Crystal record: TaZr3C2N2 (Cmmm)

TaZr3C2N2 was derived from HfZr3C2N2 (Cmmm; itself made from ZrN by substitution) by replacing Hf by Ta.

The DFT code relaxed the cell in r2SCAN, with the DFT code's soft PAW datasets, plane waves to 500 eV, Gaussian smearing of 0.1 eV. A copy was also relaxed with PBEsol.

Computing times, on virtual CPUs of a shared AMD EPYC server
Method | k-points | One run
r2SCAN | 7×7×11 | 56 s on 1 CPU
PBEsol | 7×7×11 | 38 s on 1 CPU
r2SCAN+SOC | 7×7×11 | 63 s on 2 CPUs
HSE06 | 6×6×9 | 42 s on 4 CPUs
One run is the wall time to compute the 8-atom cell from scratch, at fixed geometry with those k-points, plus any analysis of its bands, orbitals and charges, which differs between methods.

The formation energy's elemental references include diamond-cubic C. The resistivity is only the part that phonons cause in a perfect, ordered crystal, by the Boltzmann equation with harmonic phonons and no thermal expansion. In tests, half of 74 compounds measured 1.1 to 2 times r2SCAN's value, or 1.2 to 2.1 times PBEsol's, in part from their defects. A quarter measured more, carbides often several times as much, and a few about a third less than was computed. Spin-orbit coupling is left out, and can matter with Ta: in tests with Ta, W, Re, Ir and Pt, leaving it out put the resistivity 4 to 36% low. The mean over directions is the inverse of the mean conductivity, and is near a polycrystal's value.

The crystal is orthorhombic (Cmmm). Its primitive cell in extended XYZ format, in Å:
8
Lattice="3.2397 -4.5983 0 3.2397 4.5983 0 0 0 3.2325" pbc="T T T"
C 1.555 0 1.616
C 4.924 0 1.616
N 3.24 -2.34 0
N 3.24 2.34 0
Zr 3.24 0 0
Zr 1.62 2.299 1.616
Zr 1.62 -2.299 1.616
Ta 0 0 0

Formation energy (eV/atom): r2SCAN gives −1.434, PBEsol gives −1.379
Volume per atom (Å³): r2SCAN gives 12.04, PBEsol gives 11.78
Resistivity from phonons at 300 K (mean over directions), in μΩ cm: r2SCAN gives 19.3, PBEsol gives 15.9
Bulk modulus (GPa): PBEsol gives 279

It has no band gap in r2SCAN, and the states at the Fermi level are mainly Zr d and Ta d. It has none in HSE06 either.

At 0 K, r2SCAN finds no imaginary vibration in a supercell of 128 atoms.